Tetragonal Rh3Ni3Ru2Al8 from first principles

Rh3Ni3Ru2Al8 was modelled from Rh3Ni3Cu2Al8 (P4/mmm; itself made from NiAl by substitution) by replacing Cu by Ru.

We optimised the atoms and lattice with plane-wave r2SCAN in our DFT code, keeping the symmetry. For comparison we relaxed it with the hybrid HSEsol (our DFT code) and PBEsol (our DFT code).

Computing times, on virtual CPUs of a shared AMD EPYC server
Method | k-points | One run
r2SCAN (our DFT code) | 8×8×3 | 61 s on 1 CPU
PBEsol (our DFT code) | 8×8×3 | 36 s on 1 CPU
SCAN (VASP) | 8×8×3 | not given
HSEsol (our DFT code) | 8×8×3 | 49 s on 8 CPUs
One run is the wall time to compute the 16-atom cell from scratch, at fixed geometry with those k-points, plus any analysis of its bands, orbitals and charges, which differs between methods.

The properties listed below are for a state with no moment on Ni. HSEsol tends to make a metal's bands too wide and its moments too large, so a GGA is often nearer to measurement. HSEsol is HSE06's screened hybrid on PBEsol in place of PBE. The density of states is a broadened average over interpolated bands, and can be 20% or more from the value at the Fermi level itself.

data_Rh3Ni3Ru2Al8
_symmetry_space_group_name_H-M 'P4/mmm'
_symmetry_Int_Tables_number 123
_cell_length_a 4.138
_cell_length_b 4.138
_cell_length_c 11.869
_cell_angle_alpha 90
_cell_angle_beta 90
_cell_angle_gamma 90
loop_
_atom_site_label
_atom_site_fract_x
_atom_site_fract_y
_atom_site_fract_z
Al1 0 0.5 0.3756
Al2 0 0.5 0.1283
Ni1 0.5 0.5 0.2515
Ni2 0.5 0.5 0.5
Ru1 0 0 0.2519
Rh1 0 0 0.5
Rh2 0 0 0
Rh3 0.5 0.5 0

At 0 K, PBEsol finds no imaginary vibration at the zone centre.

Property | Method and value
Formation energy (eV/atom) | r2SCAN gives −0.897, PBEsol gives −0.839
Volume per atom (Å³) | r2SCAN gives 12.70, HSEsol gives 12.38, PBEsol gives 12.65
Bulk modulus (GPa) | r2SCAN gives 202, PBEsol gives 200
Density of states within 0.4 eV of E_F (states/eV per atom) | r2SCAN gives 0.33, HSEsol gives 0.23, PBEsol gives 0.35
Shear modulus (GPa) | r2SCAN gives 106, PBEsol gives 100
Debye temperature from elasticity (K) | r2SCAN gives 538, PBEsol gives 524

It has no band gap in r2SCAN. It has none in HSEsol either.